Ba2HgMgO4 (P4/mmm)

Ba2HgMgO4 was modelled from Ba2HgZnO4 (P4/mmm; itself made from HgBa2CuO4 by substitution) by replacing Zn by Mg.

How was it computed?
Structure relaxed by PBEsol in the program VASP. Relaxed separately: the machine-learned potential PET-OMat-S.

Computing times, on virtual CPUs of a shared server
Method | k-points | One run
PBEsol (VASP) | 10×10×4 | 3.3 min on 2 CPUs
PET-OMat-S | n/a | under 1 s on 1 CPU
One run is the wall time to compute the 8-atom cell from scratch, at fixed geometry with those k-points, plus any analysis of its bands, orbitals and charges, which differs between methods.

A machine-learned potential finds that this structure, once disturbed, distorts and gains at least 5 meV per atom. Spin-orbit coupling is left out of the properties listed below, though the crystal holds Hg.

Where are the atoms?
The crystal is tetragonal (P4/mmm). Its primitive cell in fractional coordinates:
a, b, c = 4.038, 4.038, 8.959 Å; α, β, γ = 90°, 90°, 90°
O 0 0 0.7785
O 0 0 0.2215
O 0 0.5 0.5
O 0.5 0 0.5
Mg 0 0 0.5
Ba 0.5 0.5 0.6973
Ba 0.5 0.5 0.3027
Hg 0 0 0

Ba has 8 O at 2.68 to 2.95 Å; Mg has 6 O at 2.02 to 2.50 Å.

What does the calculation predict?
Property | PBEsol | PET-OMat-S
Band gap (eV) | 0.73 | n/a
Formation energy (eV/atom) | −2.118 | n/a
Volume per atom (Å³) | 18.26 | 19.38
Bulk modulus (GPa) | n/a | 51
Harmonic-mean electron mass (m_e) | 1.052 | n/a

In PBEsol the gap is indirect; the valence edge is mainly O p; the conduction edge is mainly O p and Hg p. Local-orbital optB88-vdW in the program SIESTA disagrees on the harmonic-mean electron mass, giving 0.705 m_e.

What is known of its stability?
At 0 K, PET-OMat-S finds it unstable, with imaginary vibration at the zone centre (down to 25i cm⁻¹).